Triclinic C14H12N2S4 from first principles

C14H12N2S4 was built from C14H12N2O4 (P-1) by replacing O by S.

Method
We optimised the atoms and lattice with plane-wave r2SCAN+D3(BJ), keeping the symmetry. We then ran the hybrid HSE06+D3(BJ) on the result.

Computing times, on virtual CPUs of a shared AMD EPYC server
Method | k-points | One run
r2SCAN+D3(BJ) | 8×4×4 | 2.1 min on 2 CPUs
r2SCAN+D4 | 8×4×4 | 85 s on 2 CPUs
HSEsol | 8×4×4 | 2.2 min on 8 CPUs
HSE06+D3(BJ) | 8×4×4 | 96 s on 8 CPUs
One run is the wall time to compute the 32-atom cell from scratch, at fixed geometry with those k-points, plus any analysis of its bands, orbitals and charges, which differs between methods.

An atom moved by 0.9 Å as the cell relaxed, so its bonds may not be those that it was built with. The cell's proportions changed by 35% as it relaxed. The formation energy's elemental references include diamond-cubic C and the S8 molecule.

Structure
The crystal is triclinic, P-1 (No. 2), with a = 4.388 Å, b = 8.928 Å, c = 9.302 Å, α = 76.4°, β = 88.8°, γ = 80.2°. Its sites are H 2i (0.524, 0.581, 0.138), 2i (0.124, 0.693, 0.292), 2i (0.198, 0.229, 0.580), 2i (0.598, 0.140, 0.412), 2i (0.733, 0.316, 0.203), 2i (0.455, 0.130, 0.859); C 2i (0.438, 0.510, 0.237), 2i (0.215, 0.569, 0.324), 2i (0.119, 0.470, 0.452), 2i (0.258, 0.313, 0.484), 2i (0.479, 0.259, 0.393), 2i (0.214, 0.081, 0.134), 2i (0.551, 0.018, 0.930); N 2i (0.564, 0.358, 0.273); S 2i (0.071, 0.267, 0.041), 2i (0.099, 0.000, 0.306).

Properties
Property | Method and value
Band gap (eV) | r2SCAN+D3(BJ) gives 0.88, HSE06+D3(BJ) gives 1.60
Formation energy (eV/atom) | r2SCAN+D3(BJ) gives −0.011
Volume per atom (Å³) | r2SCAN+D3(BJ) gives 10.91
Harmonic-mean hole mass (m_e) | HSE06+D3(BJ) gives 4.07

In r2SCAN+D3(BJ) the gap is direct; the valence edge is mainly S p; the conduction edge is mainly C p and N p.